Relaxed structures: SrAg2Se2

The crystal structure of SrAg2Se2 was changed from P-3m1 to I4/mmm or R-3m. The composition was held, and the atoms and the lattice relaxed within each structure's symmetry.

SrAg2Se2 (P-3m1), relaxed in HSE06 (VASP):
{"group": "P-3m1", "cell": {"a": 4.461, "c": 7.257}, "sites": [["Ag", "2d", "1/3", "2/3", 0.3774], ["Se", "2d", "1/3", "2/3", 0.7586], ["Sr", "1a", 0, 0, 0]]}

SrAg2Se2 (P-3m1), relaxed in PBEsol (VASP):
{"group": "P-3m1", "cell": {"a": 4.385, "c": 7.133}, "sites": [["Ag", "2d", "1/3", "2/3", 0.3766], ["Se", "2d", "1/3", "2/3", 0.7566], ["Sr", "1a", 0, 0, 0]]}

SrAg2Se2 (P-3m1), relaxed in N12 (VASP):
{"group": "P-3m1", "cell": {"a": 4.415, "c": 7.16}, "sites": [["Ag", "2d", "1/3", "2/3", 0.3808], ["Se", "2d", "1/3", "2/3", 0.7593], ["Sr", "1a", 0, 0, 0]]}

SrAg2Se2 (P-3m1), relaxed in BLYP (SIESTA):
{"group": "P-3m1", "cell": {"a": 4.599, "c": 7.452}, "sites": [["Ag", "2d", "1/3", "2/3", 0.384], ["Se", "2d", "1/3", "2/3", 0.7653], ["Sr", "1a", 0, 0, 0]]}

SrAg2Se2 (I4/mmm), relaxed in N12 (VASP):
{"group": "I4/mmm", "cell": {"a": 4.034, "c": 14.063}, "sites": [["Ag", "4d", 0, 0.5, 0.25], ["Se", "4e", 0, 0, 0.3843], ["Sr", "2a", 0, 0, 0]]}

SrAg2Se2 (I4/mmm), relaxed in BLYP (SIESTA):
{"group": "I4/mmm", "cell": {"a": 4.191, "c": 14.752}, "sites": [["Ag", "4d", 0, 0.5, 0.25], ["Se", "4e", 0, 0, 0.3858], ["Sr", "2a", 0, 0, 0]]}

SrAg2Se2 (R-3m), unstable to distortion according to a learned potential, relaxed in PBEsol (VASP):
{"group": "R-3m", "cell": {"a": 4.281, "c": 21.707}, "sites": [["Ag", "6c", 0, 0, 0.2042], ["Se", "6c", 0, 0, 0.4164], ["Sr", "3a", 0, 0, 0]]}

SrAg2Se2 (R-3m), unstable to distortion according to a learned potential, relaxed in r2SCAN (VASP):
{"group": "R-3m", "cell": {"a": 4.337, "c": 22.182}, "sites": [["Ag", "6c", 0, 0, 0.2042], ["Se", "6c", 0, 0, 0.4154], ["Sr", "3a", 0, 0, 0]]}

SrAg2Se2 (R-3m), unstable to distortion according to a learned potential, relaxed in N12 (VASP):
{"group": "R-3m", "cell": {"a": 4.319, "c": 21.735}, "sites": [["Ag", "6c", 0, 0, 0.2053], ["Se", "6c", 0, 0, 0.4158], ["Sr", "3a", 0, 0, 0]]}

SrAg2Se2 (R-3m), unstable to distortion according to a learned potential, relaxed in BLYP (SIESTA):
{"group": "R-3m", "cell": {"a": 4.484, "c": 22.72}, "sites": [["Ag", "6c", 0, 0, 0.2036], ["Se", "6c", 0, 0, 0.4137], ["Sr", "3a", 0, 0, 0]]}
